Relaxed structures: Fe2Co7Pt3

Biaxial strain was applied to Fe2Co7Pt3 in the (001) plane. Positive strain is tensile. Indices refer to the conventional cell of the ordered crystal (Cm). The atoms and the rest of the lattice relaxed, so that the only stress is the imposed one.

Fe2Co7Pt3 (Cm), -1% biaxial strain in the (001) plane, spin-polarized, relaxed in PBEsol:
{"group": "Cm", "cell": {"a": 13.07, "b": 2.59, "c": 8.352, "beta": 90.05}, "sites": [["Co", "2a", 0.2243, 0, 0.2562], ["Co", "2a", 0.2879, 0.5, 0.7492], ["Co", "2a", 0.3346, 0, 0.502], ["Co", "2a", 0.3417, 0, 0.0014], ["Co", "2a", 0.3781, 0.5, 0.2566], ["Co", "2a", 0.4421, 0, 0.7461], ["Co", "2a", 0.4885, 0.5, 0.5053], ["Fe", "2a", 0.1736, 0.5, 0.4911], ["Fe", "2a", 0.4947, 0.5, 0.9935], ["Pt", "2a", 0.0471, 0.5, 0.2573], ["Pt", "2a", 0.1136, 0, 0.7362], ["Pt", "2a", 0.1738, 0.5, 0.0051]]}

Fe2Co7Pt3 (Cm), -2% biaxial strain in the (001) plane, spin-polarized, relaxed in PBEsol:
{"group": "Cm", "cell": {"a": 12.938, "b": 2.564, "c": 8.416, "beta": 90.12}, "sites": [["Co", "2a", 0.2237, 0, 0.2559], ["Co", "2a", 0.2883, 0.5, 0.7505], ["Co", "2a", 0.334, 0, 0.5028], ["Co", "2a", 0.3425, 0, 0.0026], ["Co", "2a", 0.3775, 0.5, 0.2581], ["Co", "2a", 0.4422, 0, 0.7452], ["Co", "2a", 0.4896, 0.5, 0.5047], ["Fe", "2a", 0.1724, 0.5, 0.4906], ["Fe", "2a", 0.4952, 0.5, 0.9921], ["Pt", "2a", 0.0468, 0.5, 0.2564], ["Pt", "2a", 0.1143, 0, 0.736], ["Pt", "2a", 0.1736, 0.5, 0.0049]]}

Fe2Co7Pt3 (Cm), -3% biaxial strain in the (001) plane, spin-polarized, relaxed in PBEsol:
{"group": "Cm", "cell": {"a": 12.806, "b": 2.538, "c": 8.486, "beta": 90.35}, "sites": [["Co", "2a", 0.2224, 0, 0.2554], ["Co", "2a", 0.2899, 0.5, 0.754], ["Co", "2a", 0.3326, 0, 0.5053], ["Co", "2a", 0.3439, 0, 0.0066], ["Co", "2a", 0.3759, 0.5, 0.2619], ["Co", "2a", 0.4434, 0, 0.7436], ["Co", "2a", 0.4902, 0.5, 0.5037], ["Fe", "2a", 0.1706, 0.5, 0.4885], ["Fe", "2a", 0.496, 0.5, 0.9882], ["Pt", "2a", 0.0453, 0.5, 0.254], ["Pt", "2a", 0.1162, 0, 0.7345], ["Pt", "2a", 0.1737, 0.5, 0.0044]]}

Fe2Co7Pt3 (Cm), -3% biaxial strain in the (001) plane, other dimensions held, spin-polarized, relaxed in PBEsol:
{"group": "Cm", "cell": {"a": 12.806, "b": 2.538, "c": 8.286, "beta": 90.02}, "sites": [["Co", "2a", 0.2242, 0, 0.743], ["Co", "2a", 0.2878, 0.5, 0.2512], ["Co", "2a", 0.3341, 0, 0.4984], ["Co", "2a", 0.3423, 0, 0.999], ["Co", "2a", 0.3779, 0.5, 0.7445], ["Co", "2a", 0.4419, 0, 0.2535], ["Co", "2a", 0.4896, 0.5, 0.4943], ["Fe", "2a", 0.1726, 0.5, 0.5086], ["Fe", "2a", 0.495, 0.5, 0.0066], ["Pt", "2a", 0.0471, 0.5, 0.7429], ["Pt", "2a", 0.1137, 0, 0.2634], ["Pt", "2a", 0.1738, 0.5, 0.9947]]}
